Relaxed structures: LiInAsCl

Films of LiInAsCl with (11-20) faces were cut to different thicknesses. Each has the bulk's composition, and bare surfaces. Indices refer to the conventional cell of the ordered crystal (R3m). The in-plane lattice was held at the bulk's, and all atoms relaxed.

The (11-20) surface of LiInAsCl (R3m), 4.2 Å film, relaxed in PBEsol (GPAW):
8
Lattice="7.1317 0.0018 0 -2.4982 6.868 0 0 0 15.1111" pbc="T T F"
As 5.891 1.009 6.007
Cl 0.932 4.524 6.735
Li 1.257 6.825 7.092
In 5.911 3.1 7.413
In 4.662 6.534 7.698
Li 2.506 3.391 8.019
Cl 2.182 1.09 8.376
As 4.642 4.443 9.104

The (11-20) surface of LiInAsCl (R3m), 6.3 Å film, relaxed in PBEsol (GPAW):
12
Lattice="7.1317 0.0018 0 -2.4982 6.868 0 0 0 17.2222" pbc="T T F"
As 6.233 0.772 6.153
Cl 0.951 4.467 6.719
In 5.841 3.117 6.939
Li 1.295 6.82 6.882
In 6.882 0.266 8.611
Cl 2.503 1.003 8.611
Li 2.04 3.413 8.611
As 4.406 4.472 8.611
In 5.841 3.117 10.284
Li 1.295 6.82 10.34
Cl 0.951 4.467 10.503
As 6.233 0.772 11.069

The (11-20) surface of LiInAsCl (R3m), 8.4 Å film, relaxed in PBEsol (GPAW):
16
Lattice="7.1317 0.0018 0 -2.4982 6.868 0 0 0 19.3333" pbc="T T F"
As 6.189 0.836 6.027
Cl 1 4.455 6.888
Li 1.341 6.807 6.942
In 5.895 3.057 7.138
In 6.982 0.105 8.36
Cl 2.424 0.971 8.613
Li 2.128 3.416 8.694
As 4.521 4.402 8.796
As 5.77 0.968 10.537
Li 0.879 6.85 10.64
Cl 1.175 4.405 10.72
In 5.733 3.539 10.973
In 4.646 6.491 12.195
Cl 2.25 1.021 12.445
Li 2.59 3.373 12.392
As 4.94 4.27 13.306
